Computed properties of Sc2FeAlO6 (R3)

This crystal was modelled from Bi2FeAlO6 (R3; itself made from BiFeO3 by substitution) by replacing Bi by Sc.

VASP relaxed the cell in PBEsol, with PBE PAW potentials (O, Al, Sc_sv, Fe), a 520 eV cutoff, Gaussian smearing of 0.1 eV. A copy was also relaxed with the machine-learned potential PET-OMat-S.

Computing times, on virtual CPUs of a shared server
Method | k-points | One run
PBEsol (VASP) | 8×8×8 | 3.6 min on 8 CPUs
PET-OMat-S | n/a | under 1 s on 1 CPU
One run is the wall time to compute the 10-atom cell from scratch, at fixed geometry with those k-points, plus any analysis of its bands, orbitals and charges, which differs between methods.

The spins were started parallel, and another order may lie lower.

The crystal is trigonal (R3). Its primitive cell in extended XYZ format, in Å:
10
Lattice="2.5662 -1.4816 -4.5356 -2.5662 -1.4816 -4.5356 0 2.9631 -4.5356" pbc="T T T"
O -1.92 0.128 -7.442
O 1.071 1.599 -7.442
O 0.849 -1.727 -7.442
O -0.93 1.288 -5.239
O 1.581 0.162 -5.239
O -0.65 -1.45 -5.239
Al 0 0 -10.668
Fe 0 0 -3.773
Sc 0 0 -6.689
Sc 0 0 -13.571

Sc has 6 O at 2.05 to 2.19 Å; Al has 6 O at 1.87 to 1.99 Å; Fe has 6 O at 1.94 to 2.16 Å.

Property | PBEsol | PET-OMat-S
Band gap (eV) | 0.74 | n/a
Formation energy (eV/atom) | −2.865 | n/a
Spin moment per atom (μB) | 0.50 | n/a
Volume per atom (Å³) | 10.35 | 10.65
Bulk modulus (GPa) | n/a | 178

In PBEsol the valence edge is mainly O p and Fe d; the conduction edge is mainly Fe d.

At 0 K, PET-OMat-S finds no imaginary vibration in a supercell of 80 atoms.